Relaxed structures: Zr3CN2

The amount of O in Zr3CN2 was varied, by putting it in place of one N atom in cells of 30 and 12 atoms. In each cell the atoms and the lattice relaxed.

Zr3CN2 (I4/mmm), relaxed in LDA (CP2K):
{"group": "I4/mmm", "cell": {"a": 3.219, "c": 13.737}, "sites": [["C", "2b", 0, 0, 0.5], ["N", "4e", 0, 0, 0.1683], ["Zr", "2a", 0, 0, 0], ["Zr", "4e", 0, 0, 0.3355]]}

O substituting for N in Zr3CN2 (I4/mmm), 10% O, relaxed in r2SCAN (VASP):
{"group": "I4", "cell": {"a": 7.313, "c": 13.941}, "sites": [["C", "2a", 0, 0, 0.2996], ["C", "8c", 0.0989, 0.7014, 0.8006], ["N", "2a", 0, 0, 0.6322], ["N", "8c", 0.0996, 0.7014, 0.1305], ["N", "8c", 0.1011, 0.6969, 0.4686], ["O", "2a", 0, 0, 0.9692], ["Zr", "2a", 0, 0, 0.1402], ["Zr", "2a", 0, 0, 0.4644], ["Zr", "2a", 0, 0, 0.7969], ["Zr", "8c", 0.1008, 0.6997, 0.2996], ["Zr", "8c", 0.1028, 0.6984, 0.6365], ["Zr", "8c", 0.1081, 0.6903, 0.9635]]}

O substituting for N in Zr3CN2 (I4/mmm), 10% O, relaxed in PBEsol (VASP):
{"group": "I4", "cell": {"a": 7.258, "c": 13.83}, "sites": [["C", "2a", 0, 0, 0.6997], ["C", "8c", 0.0991, 0.7011, 0.2006], ["N", "2a", 0, 0, 0.0326], ["N", "8c", 0.0996, 0.7013, 0.5312], ["N", "8c", 0.1009, 0.6973, 0.8681], ["O", "2a", 0, 0, 0.3684], ["Zr", "2a", 0, 0, 0.197], ["Zr", "2a", 0, 0, 0.5394], ["Zr", "2a", 0, 0, 0.8652], ["Zr", "8c", 0.1008, 0.6996, 0.6996], ["Zr", "8c", 0.1022, 0.6987, 0.0356], ["Zr", "8c", 0.1069, 0.691, 0.3643]]}

O substituting for N in Zr3CN2 (I4/mmm), 25% O, relaxed in r2SCAN (VASP):
12
Lattice="-3.2685 3.2685 0 -3.2677 -3.2677 0 1.6338 1.6338 6.9715" pbc="T T T"
Zr -3.268 0 0.054
Zr -1.634 1.634 2.216
Zr -1.634 -1.634 2.286
N -3.268 0 2.368
N 0 0 2.367
N -1.634 -1.634 4.619
O -1.634 1.634 4.616
Zr -3.268 0 4.698
Zr 0 0 4.699
Zr -1.634 -1.634 6.967
C -3.268 0 6.952
C 0 0 6.957

O substituting for N in Zr3CN2 (I4/mmm), 25% O, relaxed in PBEsol (VASP):
12
Lattice="-3.2442 3.2442 0 -3.2433 -3.2433 0 1.6216 1.6216 6.9107" pbc="T T T"
Zr -3.244 0 0.051
Zr -1.622 1.622 2.217
Zr -1.622 -1.622 2.281
N -3.244 0 2.333
N 0 0 2.332
N -1.622 -1.622 4.588
Zr -3.244 0 4.641
Zr 0 0 4.641
O -1.622 1.622 4.592
Zr -1.622 -1.622 6.907
C -3.244 0 6.894
C 0 0 6.898

O substituting for N in Zr3CN2 (I4/mmm), 25% O, relaxed in LDA (CP2K):
12
Lattice="-3.2195 3.2195 0 -3.2183 -3.2183 0 1.6092 1.6092 6.8552" pbc="T T T"
Zr -3.219 0.001 0.046
Zr -1.61 1.61 2.205
Zr -1.609 -1.609 2.264
N -3.219 0.001 2.312
N 0 0 2.31
N -1.609 -1.609 4.553
Zr -3.219 0.001 4.602
Zr 0 0 4.602
O -1.61 1.61 4.558
C -3.219 0.001 6.84
C 0 0 6.843
Zr -1.609 -1.609 6.852
